Relaxed structures: InGa2AlSb4

In InGa2AlSb4, one In atom in 6 was replaced by Cd or Sn. All runs used one cell of 48 atoms, in which the atoms and the lattice relaxed.

InGa2AlSb4 (C2), relaxed in r2SCAN:
{"group": "C2", "cell": {"a": 8.829, "b": 12.528, "c": 4.415, "beta": 90.01}, "sites": [["Al", "2a", 0, 0.4996, 0], ["Ga", "4c", 0.2497, 0.2499, 0.5003], ["In", "2a", 0, 0.0008, 0], ["Sb", "2b", 0, 0.3744, 0.5], ["Sb", "2b", 0, 0.8663, 0.5], ["Sb", "4c", 0.2417, 0.6295, 0.9997]]}

InGa2AlSb4 (C2), relaxed in PBEsol:
{"group": "C2", "cell": {"a": 8.785, "b": 12.479, "c": 4.399, "beta": 90.02}, "sites": [["Al", "2a", 0, 0.4994, 0], ["Ga", "4c", 0.2495, 0.2498, 0.5004], ["In", "2a", 0, 0.0008, 0], ["Sb", "2b", 0, 0.3744, 0.5], ["Sb", "2b", 0, 0.8663, 0.5], ["Sb", "4c", 0.2416, 0.6297, 0.9997]]}

Cd substituting for In in InGa2AlSb4 (C2), 1 in 6, relaxed in r2SCAN:
{"group": "C2", "cell": {"a": 19.7, "b": 12.524, "c": 12.488, "beta": 108.4}, "sites": [["Al", "2a", 0, 0.4991, 0], ["Al", "2b", 0, 0.9996, 0.5], ["Al", "4c", 0.1663, 0.0009, 0.3326], ["Al", "4c", 0.1669, 0.499, 0.8338], ["Cd", "2a", 0, 0.004, 0], ["Ga", "4c", 0.0011, 0.2495, 0.2498], ["Ga", "4c", 0.0011, 0.7504, 0.751], ["Ga", "4c", 0.166, 0.2491, 0.0845], ["Ga", "4c", 0.1664, 0.7503, 0.5827], ["Ga", "4c", 0.1665, 0.7499, 0.0816], ["Ga", "4c", 0.1671, 0.25, 0.5844], ["In", "2b", 0, 0.5016, 0.5], ["In", "4c", 0.1652, 0.9992, 0.8341], ["In", "4c", 0.1664, 0.5011, 0.3327], ["Sb", "4c", 0.0803, 0.6299, 0.1607], ["Sb", "4c", 0.0804, 0.1296, 0.6616], ["Sb", "4c", 0.0816, 0.8671, 0.9185], ["Sb", "4c", 0.0831, 0.8744, 0.4158], ["Sb", "4c", 0.0833, 0.3736, 0.9167], ["Sb", "4c", 0.0835, 0.3665, 0.4175], ["Sb", "4c", 0.0855, 0.1286, 0.1714], ["Sb", "4c", 0.0864, 0.6293, 0.6723], ["Sb", "4c", 0.2475, 0.1296, 0.4951], ["Sb", "4c", 0.248, 0.6289, 0.9946], ["Sb", "4c", 0.2494, 0.8741, 0.2493], ["Sb", "4c", 0.2497, 0.8667, 0.7499]]}

Cd substituting for In in InGa2AlSb4 (C2), 1 in 6, relaxed in PBEsol:
{"group": "C2", "cell": {"a": 19.619, "b": 12.471, "c": 12.428, "beta": 108.43}, "sites": [["Al", "2a", 0, 0.4989, 0], ["Al", "2b", 0, 0.9995, 0.5], ["Al", "4c", 0.1663, 0.0008, 0.3326], ["Al", "4c", 0.1669, 0.4988, 0.8338], ["Cd", "2a", 0, 0.0041, 0], ["Ga", "4c", 0.001, 0.2494, 0.2496], ["Ga", "4c", 0.0011, 0.7505, 0.7511], ["Ga", "4c", 0.166, 0.249, 0.0844], ["Ga", "4c", 0.1663, 0.7504, 0.5825], ["Ga", "4c", 0.1666, 0.7499, 0.0815], ["Ga", "4c", 0.1671, 0.2499, 0.5846], ["In", "2b", 0, 0.5017, 0.5], ["In", "4c", 0.1652, 0.9991, 0.8341], ["In", "4c", 0.1663, 0.5011, 0.3327], ["Sb", "4c", 0.0804, 0.6302, 0.1607], ["Sb", "4c", 0.0805, 0.1297, 0.6618], ["Sb", "4c", 0.0813, 0.8677, 0.919], ["Sb", "4c", 0.0831, 0.8742, 0.4158], ["Sb", "4c", 0.0833, 0.3734, 0.9167], ["Sb", "4c", 0.0835, 0.3665, 0.4174], ["Sb", "4c", 0.0852, 0.1284, 0.1709], ["Sb", "4c", 0.0864, 0.6295, 0.6724], ["Sb", "4c", 0.2475, 0.1297, 0.4951], ["Sb", "4c", 0.2481, 0.6289, 0.9947], ["Sb", "4c", 0.2494, 0.874, 0.2492], ["Sb", "4c", 0.2497, 0.8668, 0.75]]}

Sn substituting for In in InGa2AlSb4 (C2), 1 in 6, relaxed in r2SCAN:
{"group": "C2", "cell": {"a": 19.787, "b": 12.552, "c": 12.522, "beta": 108.3}, "sites": [["Al", "2a", 0, 0.5002, 0], ["Al", "2b", 0, 0.9996, 0.5], ["Al", "4c", 0.1663, 0.5003, 0.8328], ["Al", "4c", 0.1671, 0.9981, 0.3341], ["Ga", "4c", 0.0014, 0.2507, 0.7499], ["Ga", "4c", 0.0017, 0.7494, 0.2519], ["Ga", "4c", 0.1665, 0.7494, 0.5838], ["Ga", "4c", 0.1667, 0.2497, 0.5826], ["Ga", "4c", 0.167, 0.2509, 0.0813], ["Ga", "4c", 0.1671, 0.75, 0.0865], ["In", "2b", 0, 0.5003, 0.5], ["In", "4c", 0.1674, 0.5005, 0.334], ["In", "4c", 0.1675, 0.0029, 0.8334], ["Sb", "4c", 0.0807, 0.1292, 0.6604], ["Sb", "4c", 0.0808, 0.6287, 0.1616], ["Sb", "4c", 0.0833, 0.3752, 0.9165], ["Sb", "4c", 0.0835, 0.3657, 0.4162], ["Sb", "4c", 0.0837, 0.8744, 0.4177], ["Sb", "4c", 0.0842, 0.8647, 0.9158], ["Sb", "4c", 0.0858, 0.6296, 0.6723], ["Sb", "4c", 0.0868, 0.1306, 0.1737], ["Sb", "4c", 0.2462, 0.6302, 0.9939], ["Sb", "4c", 0.247, 0.1294, 0.4935], ["Sb", "4c", 0.2492, 0.3747, 0.7491], ["Sb", "4c", 0.2498, 0.8655, 0.7505], ["Sn", "2a", 0, 0, 0]]}

Sn substituting for In in InGa2AlSb4 (C2), 1 in 6, relaxed in PBEsol:
{"group": "C2", "cell": {"a": 19.705, "b": 12.501, "c": 12.468, "beta": 108.32}, "sites": [["Al", "2a", 0, 0.5, 0], ["Al", "2b", 0, 0.9994, 0.5], ["Al", "4c", 0.1662, 0.5001, 0.8328], ["Al", "4c", 0.1671, 0.9978, 0.3341], ["Ga", "4c", 0.0015, 0.2506, 0.75], ["Ga", "4c", 0.0018, 0.7495, 0.252], ["Ga", "4c", 0.1665, 0.7494, 0.5838], ["Ga", "4c", 0.1667, 0.2497, 0.5826], ["Ga", "4c", 0.1669, 0.2509, 0.0812], ["Ga", "4c", 0.1671, 0.7501, 0.0867], ["In", "2b", 0, 0.5004, 0.5], ["In", "4c", 0.1675, 0.5006, 0.3341], ["In", "4c", 0.1676, 0.0032, 0.8335], ["Sb", "4c", 0.0807, 0.1292, 0.6604], ["Sb", "4c", 0.0809, 0.6287, 0.1617], ["Sb", "4c", 0.0832, 0.375, 0.9165], ["Sb", "4c", 0.0835, 0.3658, 0.4161], ["Sb", "4c", 0.0837, 0.8742, 0.4178], ["Sb", "4c", 0.0844, 0.8646, 0.9155], ["Sb", "4c", 0.0857, 0.6297, 0.6723], ["Sb", "4c", 0.0869, 0.1308, 0.1739], ["Sb", "4c", 0.2461, 0.6304, 0.9937], ["Sb", "4c", 0.247, 0.1296, 0.4933], ["Sb", "4c", 0.2491, 0.3745, 0.7491], ["Sb", "4c", 0.2498, 0.8656, 0.7505], ["Sn", "2a", 0, 0.9999, 0]]}
